Monoclinic Li6VPO8 from first principles

This crystal was built from Li3AsO4 (Pmn21) by replacing As by V, then replacing 50% of the V by P in an ordered pattern.

We optimised the atoms and lattice with plane-wave PBEsol in VASP, keeping the symmetry. We then ran PBE+U (GPAW; U = 3.25 eV on V 3d) and r2SCAN+rVV10 (VASP) on the result. For comparison we relaxed it with the machine-learned potential PET-OMat-S.

Computing times, on virtual CPUs of a shared server
Method | k-points | One run
PBEsol (VASP) | 4×5×5 | not given
PBE+U (GPAW) | 4×5×5 | 5.7 min on 2 CPUs
r2SCAN+rVV10 (VASP) | 4×5×5 | not given
PET-OMat-S | n/a | under 1 s on 1 CPU
One run is the wall time to compute the 16-atom cell from scratch, at fixed geometry with those k-points, plus any analysis of its bands, orbitals and charges, which differs between methods.

The formation energy's elemental references include orthorhombic P.

The crystal is monoclinic (Pm). Its primitive cell in fractional coordinates:
a, b, c = 6.204, 5.324, 4.878 Å; α, β, γ = 89.98°, 90°, 90°
Li 0.5 0.1558 0.0073
Li 0 0.8315 0.5063
Li 0.2568 0.673 0.0064
Li 0.2622 0.3314 0.506
Li 0.7378 0.3314 0.506
Li 0.7432 0.673 0.0064
O 0 0.1806 0.644
O 0.5 0.828 0.182
O 0.2291 0.3228 0.1058
O 0.2948 0.6894 0.605
O 0.7052 0.6894 0.605
O 0.7709 0.3228 0.1058
O 0 0.8652 0.0996
O 0.5 0.1043 0.6057
P 0.5 0.8285 0.5003
V 0 0.173 0.9949

Li has 4 O at 1.92 to 2.04 Å; V has 4 O at 1.71 to 1.72 Å; P has 4 O at 1.55 to 1.56 Å.

At 0 K, PET-OMat-S finds no imaginary vibration in a supercell of 64 atoms.

Property | Method and value
Band gap (eV) | PBEsol gives 3.94, PBE+U gives 4.29, r2SCAN+rVV10 gives 4.32
Formation energy (eV/atom) | PBEsol gives −2.458
Volume per atom (Å³) | PBEsol gives 10.07, PET-OMat-S gives 10.42
Bulk modulus (GPa) | PET-OMat-S gives 66

In PBEsol the gap is indirect; the valence edge is mainly O p; the conduction edge is mainly V d.